Relaxed structures: IrNiSi

One point defect at a time was put into IrNiSi: Si-on-Ni antisite; Ir-on-Ni antisite; Ir vacancy. The perfect cell has 24 atoms. Its lattice was held, and the atoms relaxed.

A neutral Si-on-Ni antisite in IrNiSi (P4/nmm), 24-atom cell, relaxed in r2SCAN (VASP):
{"group": "I-4m2", "cell": {"a": 7.023, "c": 11.959}, "sites": [["Ir", "8i", 0, 0.2332, 0.8249], ["Ir", "8i", 0, 0.2349, 0.327], ["Ni", "2b", 0, 0, 0.5], ["Ni", "4f", 0, 0.5, 0.5013], ["Ni", "8g", 0.2386, 0.2386, 0], ["Si", "2a", 0, 0, 0], ["Si", "8i", 0, 0.2596, 0.626], ["Si", "8i", 0, 0.2742, 0.1346]]}

A neutral Si-on-Ni antisite in IrNiSi (P4/nmm), 24-atom cell, relaxed in PBEsol (VASP):
{"group": "I-4m2", "cell": {"a": 7.0, "c": 11.948}, "sites": [["Ir", "8i", 0, 0.2307, 0.8254], ["Ir", "8i", 0, 0.2309, 0.3274], ["Ni", "2b", 0, 0, 0.5], ["Ni", "4f", 0, 0.5, 0.5009], ["Ni", "8g", 0.239, 0.239, 0], ["Si", "2a", 0, 0, 0], ["Si", "8i", 0, 0.2621, 0.6265], ["Si", "8i", 0, 0.277, 0.1354]]}

A neutral Ir-on-Ni antisite in IrNiSi (P4/nmm), 24-atom cell, relaxed in r2SCAN (VASP):
{"group": "I-4m2", "cell": {"a": 7.023, "c": 11.959}, "sites": [["Ir", "2a", 0, 0, 0], ["Ir", "8i", 0, 0.2448, 0.3216], ["Ir", "8i", 0, 0.2578, 0.8227], ["Ni", "2b", 0, 0, 0.5], ["Ni", "4f", 0, 0.5, 0.5005], ["Ni", "8g", 0.2453, 0.2453, 0.5], ["Si", "8i", 0, 0.2497, 0.6272], ["Si", "8i", 0, 0.2611, 0.128]]}

A neutral Ir-on-Ni antisite in IrNiSi (P4/nmm), 24-atom cell, relaxed in PBEsol (VASP):
{"group": "I-4m2", "cell": {"a": 7.0, "c": 11.948}, "sites": [["Ir", "2a", 0, 0, 0], ["Ir", "8i", 0, 0.2448, 0.3218], ["Ir", "8i", 0, 0.2567, 0.8228], ["Ni", "2b", 0, 0, 0.5], ["Ni", "4f", 0, 0.5, 0.5008], ["Ni", "8g", 0.2454, 0.2454, 0.5], ["Si", "8i", 0, 0.2497, 0.6272], ["Si", "8i", 0, 0.2612, 0.128]]}

A neutral Ir vacancy in IrNiSi (P4/nmm), 24-atom cell, relaxed in r2SCAN (VASP):
{"group": "I4mm", "cell": {"a": 7.023, "c": 11.959}, "sites": [["Ir", "2a", 0, 0, 0.6805], ["Ir", "4b", 0, 0.5, 0.177], ["Ir", "8c", 0.2454, 0.2454, 0.3225], ["Ni", "8d", 0, 0.248, 0.4993], ["Ni", "8d", 0, 0.2501, 0.0017], ["Si", "2a", 0, 0, 0.3643], ["Si", "2a", 0, 0, 0.8773], ["Si", "4b", 0, 0.5, 0.373], ["Si", "8c", 0.2496, 0.2496, 0.6268]]}

A neutral Ir vacancy in IrNiSi (P4/nmm), 24-atom cell, relaxed in PBEsol (VASP):
{"group": "I4mm", "cell": {"a": 7.0, "c": 11.948}, "sites": [["Ir", "2a", 0, 0, 0.6799], ["Ir", "4b", 0, 0.5, 0.1771], ["Ir", "8c", 0.2462, 0.2462, 0.3228], ["Ni", "8d", 0, 0.2478, 0.4994], ["Ni", "8d", 0, 0.2502, 0.0016], ["Si", "2a", 0, 0, 0.3633], ["Si", "2a", 0, 0, 0.8769], ["Si", "4b", 0, 0.5, 0.3732], ["Si", "8c", 0.2497, 0.2497, 0.1269]]}
